AlIn3Se8 (Cm)

This crystal was built from InSe2 (C2/m) by replacing 25% of the In by Al in an ordered pattern.

Our DFT code relaxed the cell in r2SCAN+D3(BJ), with our DFT code's soft PAW datasets, plane waves to 500 eV, Gaussian smearing of 0.02 eV. That geometry also served for the hybrid HSE06+D3(BJ) (VASP). A copy was also relaxed with rVV10 (our DFT code).

Computing times, on virtual CPUs of a shared Intel Xeon server
Method | k-points | One run
r2SCAN+D3(BJ) (our DFT code) | 7×4×7 | 5.8 min on 2 CPUs
rVV10 (our DFT code) | 7×4×7 | 4.4 min on 2 CPUs
HSE06+D3(BJ) (VASP) | 4×2×4 | not given
One run is the wall time to compute the 12-atom cell from scratch, at fixed geometry with those k-points, plus any analysis of its bands, orbitals and charges, which differs between methods.

data_AlIn3Se8
_symmetry_space_group_name_H-M 'Cm'
_symmetry_Int_Tables_number 8
_cell_length_a 22.472
_cell_length_b 3.837
_cell_length_c 7.153
_cell_angle_alpha 90
_cell_angle_beta 101.3
_cell_angle_gamma 90
loop_
_atom_site_label
_atom_site_fract_x
_atom_site_fract_y
_atom_site_fract_z
Se1 0.4331 0 0.1163
Se2 0.9334 0 0.6166
Se3 0.07 0 0.3647
Se4 0.5739 0 0.9075
Se5 0.2005 0 0.7999
Se6 0.6983 0 0.2842
Se7 0.2954 0 0.7046
Se8 0.7955 0 0.2034
Al1 0.1285 0 0.106
In1 0.625 0 0.5996
In2 0.3734 0 0.3985
In3 0.873 0 0.8986

Al has 6 Se at 2.47 to 2.97 Å; In has 6 Se at 2.63 to 3.06 Å.

Property | r2SCAN+D3(BJ) | HSE06+D3(BJ) | rVV10
Band gap (eV) | 0.68 | 1.08 | 0.10
Formation energy (eV/atom) | −0.558 | n/a | −0.394
Volume per atom (Å³) | 25.20 | n/a | 26.23
Harmonic-mean electron mass (m_e) | 0.189 | n/a | n/a
Harmonic-mean hole mass (m_e) | 0.60 | n/a | n/a

In r2SCAN+D3(BJ) the valence edge is mainly Se p; the conduction edge is mainly Se p and In s.

At 0 K, r2SCAN+D3(BJ) finds a vibration that is very soft or unstable.